Relaxed structures: InS

A uniaxial stress strained a sheet of InS in its plane, at right angles to a shortest lattice vector. Positive strain is tensile. The atoms and the rest of the lattice relaxed, so that the only stress is the imposed one.

A sheet of InS, relaxed in PBE (GPAW):
4
Lattice="0 3.9077 0 -3.3842 -1.9538 0 0 0 18.1445" pbc="T T F"
S -1.128 1.954 6.482
In -2.256 0 7.663
In -2.256 0 10.481
S -1.128 1.954 11.662

A sheet of InS, -1.6% uniaxial strain in its plane, at right angles to a shortest lattice vector, relaxed in PBE (GPAW):
4
Lattice="0 3.9266 0 -3.33 -1.9633 0 0 0 18.1445" pbc="T T F"
S -1.119 1.963 6.471
In -2.211 0 7.664
In -2.211 0 10.481
S -1.119 1.963 11.674

A sheet of InS, -0.8% uniaxial strain in its plane, at right angles to a shortest lattice vector, relaxed in PBE (GPAW):
4
Lattice="0 3.9169 0 -3.3571 -1.9584 0 0 0 18.1445" pbc="T T F"
S -1.123 1.958 6.476
In -2.234 0 7.664
In -2.234 0 10.481
S -1.123 1.958 11.668

A sheet of InS, +0.8% uniaxial strain in its plane, at right angles to a shortest lattice vector, relaxed in PBE (GPAW):
4
Lattice="0 3.899 0 -3.4112 -1.9495 0 0 0 18.1445" pbc="T T F"
S -1.133 1.95 6.488
In -2.278 0 7.663
In -2.278 0 10.482
S -1.133 1.95 11.656

A sheet of InS, +1.6% uniaxial strain in its plane, at right angles to a shortest lattice vector, relaxed in PBE (GPAW):
4
Lattice="0 3.8909 0 -3.4383 -1.9455 0 0 0 18.1445" pbc="T T F"
S -1.138 1.945 6.495
In -2.3 0 7.662
In -2.3 0 10.482
S -1.138 1.945 11.65

A sheet of InS, +1.6% uniaxial strain in its plane, at right angles to a shortest lattice vector, other dimensions held, relaxed in PBE (GPAW):
4
Lattice="0 3.9077 0 -3.4383 -1.9538 0 0 0 18.1445" pbc="T T F"
S -1.14 1.954 6.499
In -2.298 0 7.662
In -2.298 0 10.482
S -1.14 1.954 11.645
